Relaxed structures: Ba2LaNbO6

In Ba2LaNbO6, every O atom was replaced by S or Se. Each began in the structure of Ba2LaNbO6, and the atoms and the lattice relaxed within its symmetry.

Ba2LaNbS6 (C2/m), relaxed in PBE (VASP):
{"group": "C2/m", "cell": {"a": 12.429, "b": 7.225, "c": 7.418, "beta": 124.49}, "sites": [["Ba", "4i", 0.2441, 0, 0.2297], ["La", "2c", 0, 0, 0.5], ["Nb", "2b", 0, 0.5, 0], ["S", "4i", 0.2298, 0.5, 0.3164], ["S", "8j", 0.0496, 0.2621, 0.8196]]}
